Crystal record: Lu4IrAuAg2 (R-3m)

This crystal was modelled from Lu4PtAuAg2 (R-3m; itself made from Lu2PtAg by substitution) by replacing Pt by Ir.

Method
We optimised the atoms and lattice with plane-wave PBEsol in VASP, keeping the symmetry. For comparison we relaxed it with the machine-learned potential PET-OMAD-S.

Computing times, on virtual CPUs of a shared server
Method | k-points | One run
PBEsol (VASP) | 9×9×9 | 3.1 min on 4 CPUs
r2SCAN (VASP) | 9×9×9 | 7.4 min on 4 CPUs
PET-OMAD-S | n/a | under 1 s on 1 CPU
One run is the wall time to compute the 8-atom cell from scratch, at fixed geometry with those k-points, plus any analysis of its bands, orbitals and charges, which differs between methods.

The density of states is a broadened average over interpolated bands, and can be 20% or more from the value at the Fermi level itself. The k-mesh alone can make changes of about 3% in the density of states, so its trend here is hardly resolved.

Properties
Method | Formation energy (eV/atom) | Volume per atom (Å³) | Bulk modulus (GPa) | Density of states at E_F (states/eV per atom)
PBEsol | −0.677 | 20.24 | n/a | 0.56
PET-OMAD-S | −0.650 | 20.52 | 100 | n/a

It has no band gap in PBEsol.

Stability
At 0 K, PET-OMAD-S finds no imaginary vibration in a supercell of 64 atoms.

Structure
The crystal is trigonal, R-3m (No. 166, hexagonal axes), with a = 4.859 Å, c = 23.757 Å. Its sites are Ag 6c (0, 0, 0.2481); Lu 6c (0, 0, 0.3713), 6c (0, 0, 0.1206); Ir 3a (0, 0, 0); Au 3b (0, 0, 1/2).